Relaxed structures: TiTaNbC3

The Ti and Nb atoms of TiTaNbC3 were arranged in different patterns on the sites that they share. All patterns used one cell of 12 atoms with 4 of these sites, and the atoms and the lattice relaxed.

TiTaNbC3 (P3m1), relaxed in PBEsol (Quantum ESPRESSO):
{"group": "P3m1", "cell": {"a": 3.114, "c": 7.598}, "sites": [["C", "1a", 0, 0, 0.4937], ["C", "1b", "1/3", "2/3", 0.8352], ["C", "1c", "2/3", "1/3", 0.1703], ["Nb", "1c", "2/3", "1/3", 0.6624], ["Ta", "1a", 0, 0, 0.0035], ["Ti", "1b", "1/3", "2/3", 0.3349]]}

TiTaNbC3 (P-3m1), P-3m1 order with 0% unlike pairs, relaxed in PBEsol (Quantum ESPRESSO):
{"group": "P-3m1", "cell": {"a": 3.113, "c": 15.212}, "sites": [["C", "1a", 0, 0, 0], ["C", "1b", 0, 0, 0.5], ["C", "2d", "1/3", "2/3", 0.1617], ["C", "2d", "1/3", "2/3", 0.6709], ["Nb", "2d", "1/3", "2/3", 0.4157], ["Ta", "2c", 0, 0, 0.2447], ["Ti", "2d", "1/3", "2/3", 0.9206]]}
